Relaxed structures: B2NP

Biaxial strain was applied to B2NP in the (11-20) plane. Positive strain is tensile. Indices refer to the conventional cell of the ordered crystal (R3m). The atoms and the rest of the lattice relaxed, so that the only stress is the imposed one.

B2NP (R3m), -0.8% biaxial strain in the (11-20) plane, relaxed in PBEsol (VASP):
{"group": "Cm", "cell": {"a": 4.971, "b": 2.902, "c": 5.046, "beta": 109.17}, "sites": [["B", "2a", 0.0119, 0.5, 0.5322], ["B", "2a", 0.4861, 0.5, 0.9609], ["N", "2a", 0.3769, 0.5, 0.6324], ["P", "2a", 0.3751, 0, 0.1245]]}

B2NP (R3m), +0.8% biaxial strain in the (11-20) plane, relaxed in PBEsol (VASP):
{"group": "Cm", "cell": {"a": 5.052, "b": 2.884, "c": 5.128, "beta": 109.17}, "sites": [["B", "2a", 0.0092, 0.5, 0.532], ["B", "2a", 0.4877, 0.5, 0.9605], ["N", "2a", 0.3787, 0.5, 0.6335], ["P", "2a", 0.3744, 0, 0.124]]}

B2NP (R3m), +1.6% biaxial strain in the (11-20) plane, relaxed in PBEsol (VASP):
{"group": "Cm", "cell": {"a": 5.092, "b": 2.873, "c": 5.168, "beta": 109.17}, "sites": [["B", "2a", 0.0074, 0.5, 0.532], ["B", "2a", 0.4886, 0.5, 0.9601], ["N", "2a", 0.38, 0.5, 0.6341], ["P", "2a", 0.374, 0, 0.1238]]}

B2NP (R3m), +1.6% biaxial strain in the (11-20) plane, other dimensions held, relaxed in PBEsol (VASP):
{"group": "Cm", "cell": {"a": 5.092, "b": 2.893, "c": 5.168, "beta": 109.17}, "sites": [["B", "2a", 0.0083, 0.5, 0.5318], ["B", "2a", 0.4881, 0.5, 0.9606], ["N", "2a", 0.3795, 0.5, 0.6342], ["P", "2a", 0.3741, 0, 0.1234]]}
